Hf5CP2N2 (Cm)

This crystal was modelled from Hf5CN4 (I4/m; itself made from HfN by substitution) by replacing 50% of the N by P in an ordered pattern.

Structure relaxed by r2SCAN in the program VASP. Relaxed separately: PBE (VASP) and the machine-learned potential PET-OMat-S.

Computing times, on virtual CPUs of a shared server
Method | k-points | One run
r2SCAN (VASP) | 8×8×8 | not given
r2SCAN (GPAW) | 8×8×8 | 25 min on 8 CPUs
PBE (VASP) | 8×8×8 | not given
LAK (VASP) | 8×8×8 | not given
PET-OMat-S | n/a | under 1 s on 1 CPU
One run is the wall time to compute the 10-atom cell from scratch, at fixed geometry with those k-points, plus any analysis of its bands, orbitals and charges, which differs between methods.

The formation energy's elemental references include diamond-cubic C and orthorhombic P. The density of states is a broadened average over interpolated bands, and can be 20% or more from the value at the Fermi level itself.

The crystal is monoclinic (Cm). Its primitive cell in JSON:
{"lattice_angstrom": [[-3.7649, 3.811, 2.4484], [3.7649, -3.811, 2.4484], [3.8292, 3.8756, -2.4484]], "species": ["C", "P", "P", "N", "N", "Hf", "Hf", "Hf", "Hf", "Hf"], "fractional": [[0.4988, 0.5064, 0.0052], [0.0899, 0.7017, 0.7916], [0.7104, 0.8991, 0.6095], [0.2991, 0.0937, 0.3928], [0.9011, 0.3, 0.2011], [0.7846, 0.564, 0.3486], [0.403, 0.7936, 0.1966], [0.0177, 0.0357, 0.0534], [0.5732, 0.212, 0.7852], [0.222, 0.394, 0.616]]}

Property | Method and value
Formation energy (eV/atom) | r2SCAN gives −1.367, PBE gives −1.204, PET-OMat-S gives −1.226
Volume per atom (Å³) | r2SCAN gives 14.29, PBE gives 14.46, PET-OMat-S gives 14.45
Bulk modulus (GPa) | PET-OMat-S gives 178
Density of states within 0.4 eV of E_F (states/eV per atom) | r2SCAN gives 0.30, PBE gives 0.32

It has no band gap in r2SCAN, and the states at the Fermi level are mainly Hf d.

At 0 K, PET-OMat-S finds no imaginary vibration in a supercell of 80 atoms. Its r2SCAN energy of mixing from Hf5CN4 and Hf5CP4 in the I4/m structure is +207 meV/atom.